Relaxed structures: GaSBr

Biaxial strain was applied to a sheet of GaSBr in its plane. Positive strain is tensile. Only the atoms relaxed in the strained cells.

A sheet of GaSBr, unstable to distortion according to a learned potential, relaxed in r2SCAN (GPAW):
6
Lattice="3.539 0 0 0 5.0198 0 0 0 18.5393" pbc="T T F"
Br 0 0 6.483
Ga 1.77 0 8.322
S 1.77 2.51 8.591
S 0 0 9.948
Ga 0 2.51 10.218
Br 1.77 2.51 12.056

A sheet of GaSBr, unstable to distortion according to a learned potential, relaxed in vdW-DF-cx (SIESTA):
6
Lattice="3.5536 0 0 0 5.0527 0 0 0 18.5393" pbc="T T F"
Br 0 0 6.458
Ga 1.777 0 8.32
S 1.777 2.526 8.564
S 0 0 9.975
Ga 0 2.526 10.219
Br 1.777 2.526 12.081

A sheet of GaSBr, -0.5% biaxial strain in its plane, relaxed in PBEsol (VASP):
6
Lattice="3.4992 0 0 0 4.9743 0 0 0 18.5393" pbc="T T F"
Br 0 0 6.481
Ga 1.75 0 8.32
S 1.75 2.487 8.588
S 0 0 9.951
Ga 0 2.487 10.219
Br 1.75 2.487 12.058

A sheet of GaSBr, +0.5% biaxial strain in its plane, relaxed in PBEsol (VASP):
6
Lattice="3.5343 0 0 0 5.0242 0 0 0 18.5393" pbc="T T F"
Br 0 0 6.504
Ga 1.767 0 8.338
S 1.767 2.512 8.587
S 0 0 9.953
Ga 0 2.512 10.201
Br 1.767 2.512 12.035

A sheet of GaSBr, +1% biaxial strain in its plane, relaxed in PBEsol (VASP):
6
Lattice="3.5519 0 0 0 5.0492 0 0 0 18.5393" pbc="T T F"
Br 0 0 6.514
Ga 1.776 0 8.346
S 1.776 2.525 8.587
S 0 0 9.953
Ga 0 2.525 10.194
Br 1.776 2.525 12.025

A sheet of GaSBr, +1% biaxial strain in its plane, relaxed in r2SCAN (GPAW):
6
Lattice="3.5746 0 0 0 5.07 0 0 0 18.5393" pbc="T T F"
Br 0 0 6.503
Ga 1.787 0 8.337
S 1.787 2.535 8.591
S 0 0 9.948
Ga 0 2.535 10.202
Br 1.787 2.535 12.036

A sheet of GaSBr, +1% biaxial strain in its plane, relaxed in vdW-DF-cx (SIESTA):
6
Lattice="3.5893 0 0 0 5.1027 0 0 0 18.5393" pbc="T T F"
Br 0 0 6.48
Ga 1.795 0 8.337
S 1.795 2.551 8.562
S 0 0 9.977
Ga 0 2.551 10.202
Br 1.795 2.551 12.06
